Relaxed structures: CdAlSbTe

In CdAlSbTe, one Cd atom in 7 was replaced by Zn or Ag. All runs used one cell of 28 atoms, in which the atoms and the lattice relaxed.

CdAlSbTe (R3m), relaxed in GAM (VASP):
{"group": "R3m", "cell": {"a": 4.566, "c": 22.788}, "sites": [["Al", "3a", 0, 0, 0.5047], ["Cd", "3a", 0, 0, 0], ["Sb", "3a", 0, 0, 0.8741], ["Te", "3a", 0, 0, 0.3867]]}

CdAlSbTe (R3m), relaxed in HISS+SOC (our DFT code):
{"group": "R3m", "cell": {"a": 4.442, "c": 22.149}, "sites": [["Al", "3a", 0, 0, 0.5052], ["Cd", "3a", 0, 0, 0.0001], ["Sb", "3a", 0, 0, 0.8747], ["Te", "3a", 0, 0, 0.3856]]}

Zn substituting for Cd in CdAlSbTe (R3m), 1 in 7, relaxed in r2SCAN (our DFT code):
{"group": "R3", "cell": {"a": 11.766, "c": 22.1}, "sites": [["Al", "3a", 0, 0, 0.4955], ["Al", "9b", 0.0474, 0.2359, 0.1599], ["Al", "9b", 0.1441, 0.7136, 0.4961], ["Cd", "9b", 0.0488, 0.2409, 0.6662], ["Cd", "9b", 0.1421, 0.716, 0.0007], ["Sb", "3a", 0, 0, 0.1178], ["Sb", "9b", 0.0473, 0.2382, 0.7919], ["Sb", "9b", 0.1416, 0.713, 0.1265], ["Te", "3a", 0, 0, 0.6153], ["Te", "9b", 0.0489, 0.2366, 0.2802], ["Te", "9b", 0.1516, 0.7117, 0.6169], ["Zn", "3a", 0, 0, 0.9978]]}

Zn substituting for Cd in CdAlSbTe (R3m), 1 in 7, relaxed in PBEsol (our DFT code):
{"group": "R3", "cell": {"a": 11.704, "c": 21.905}, "sites": [["Al", "3a", 0, 0, 0.4954], ["Al", "9b", 0.0473, 0.2358, 0.16], ["Al", "9b", 0.1441, 0.7135, 0.496], ["Cd", "9b", 0.049, 0.241, 0.6656], ["Cd", "9b", 0.1421, 0.7162, 0.0004], ["Sb", "3a", 0, 0, 0.1176], ["Sb", "9b", 0.0472, 0.2383, 0.7916], ["Sb", "9b", 0.1416, 0.7131, 0.1263], ["Te", "3a", 0, 0, 0.616], ["Te", "9b", 0.0489, 0.2366, 0.281], ["Te", "9b", 0.1515, 0.7116, 0.6174], ["Zn", "3a", 0, 0, 0.9976]]}

Zn substituting for Cd in CdAlSbTe (R3m), 1 in 7, relaxed in GAM (VASP):
{"group": "R3", "cell": {"a": 12.038, "c": 22.631}, "sites": [["Al", "3a", 0, 0, 0.5041], ["Al", "9b", 0.0471, 0.8107, 0.1701], ["Al", "9b", 0.1447, 0.4304, 0.5063], ["Cd", "9b", 0.049, 0.8089, 0.6662], ["Cd", "9b", 0.1413, 0.4262, 0.0004], ["Sb", "3a", 0, 0, 0.8812], ["Sb", "9b", 0.0464, 0.8084, 0.5398], ["Sb", "9b", 0.1425, 0.4285, 0.874], ["Te", "3a", 0, 0, 0.3858], ["Te", "9b", 0.0453, 0.8179, 0.0508], ["Te", "9b", 0.1452, 0.4298, 0.3874], ["Zn", "3a", 0, 0, 0.0024]]}

Zn substituting for Cd in CdAlSbTe (R3m), 1 in 7, relaxed in HISS+SOC (our DFT code):
{"group": "R3", "cell": {"a": 11.714, "c": 21.997}, "sites": [["Al", "3a", 0, 0, 0.5046], ["Al", "9b", 0.047, 0.8107, 0.1706], ["Al", "9b", 0.1446, 0.4305, 0.5066], ["Cd", "9b", 0.0492, 0.8087, 0.6663], ["Cd", "9b", 0.1415, 0.426, 0.0007], ["Sb", "3a", 0, 0, 0.8814], ["Sb", "9b", 0.0464, 0.8083, 0.5403], ["Sb", "9b", 0.1424, 0.4285, 0.8747], ["Te", "3a", 0, 0, 0.3847], ["Te", "9b", 0.0452, 0.8178, 0.0498], ["Te", "9b", 0.1453, 0.4299, 0.3862], ["Zn", "3a", 0, 0, 0.002]]}

Ag substituting for Cd in CdAlSbTe (R3m), 1 in 7, relaxed in r2SCAN (our DFT code):
{"group": "R3", "cell": {"a": 11.767, "c": 22.236}, "sites": [["Ag", "3a", 0, 0, 0.0009], ["Al", "3a", 0, 0, 0.4949], ["Al", "9b", 0.0465, 0.235, 0.1617], ["Al", "9b", 0.1426, 0.7147, 0.496], ["Cd", "9b", 0.0517, 0.2411, 0.6665], ["Cd", "9b", 0.1408, 0.7151, 0.9996], ["Sb", "3a", 0, 0, 0.1222], ["Sb", "9b", 0.048, 0.2383, 0.7918], ["Sb", "9b", 0.1431, 0.7152, 0.1248], ["Te", "3a", 0, 0, 0.6143], ["Te", "9b", 0.0481, 0.2388, 0.2813], ["Te", "9b", 0.147, 0.7128, 0.6146]]}

Ag substituting for Cd in CdAlSbTe (R3m), 1 in 7, relaxed in PBEsol (our DFT code):
{"group": "R3", "cell": {"a": 11.703, "c": 22.017}, "sites": [["Ag", "3a", 0, 0, 0.0008], ["Al", "3a", 0, 0, 0.5052], ["Al", "9b", 0.0481, 0.8092, 0.1705], ["Al", "9b", 0.1451, 0.4322, 0.5052], ["Cd", "9b", 0.0477, 0.8073, 0.6675], ["Cd", "9b", 0.144, 0.4259, 0.0005], ["Sb", "3a", 0, 0, 0.8793], ["Sb", "9b", 0.0488, 0.8098, 0.542], ["Sb", "9b", 0.1431, 0.4284, 0.875], ["Te", "3a", 0, 0, 0.3849], ["Te", "9b", 0.046, 0.814, 0.0509], ["Te", "9b", 0.1422, 0.4279, 0.3846]]}

Ag substituting for Cd in CdAlSbTe (R3m), 1 in 7, relaxed in GAM (VASP):
{"group": "R3", "cell": {"a": 12.041, "c": 22.806}, "sites": [["Ag", "3a", 0, 0, 0.0016], ["Al", "3a", 0, 0, 0.4952], ["Al", "9b", 0.0466, 0.235, 0.1624], ["Al", "9b", 0.1423, 0.7148, 0.4965], ["Cd", "9b", 0.052, 0.2409, 0.6663], ["Cd", "9b", 0.14, 0.7144, 0.9993], ["Sb", "3a", 0, 0, 0.1237], ["Sb", "9b", 0.048, 0.2383, 0.7925], ["Sb", "9b", 0.1433, 0.7155, 0.1253], ["Te", "3a", 0, 0, 0.613], ["Te", "9b", 0.0475, 0.2388, 0.2804], ["Te", "9b", 0.1465, 0.713, 0.6133]]}
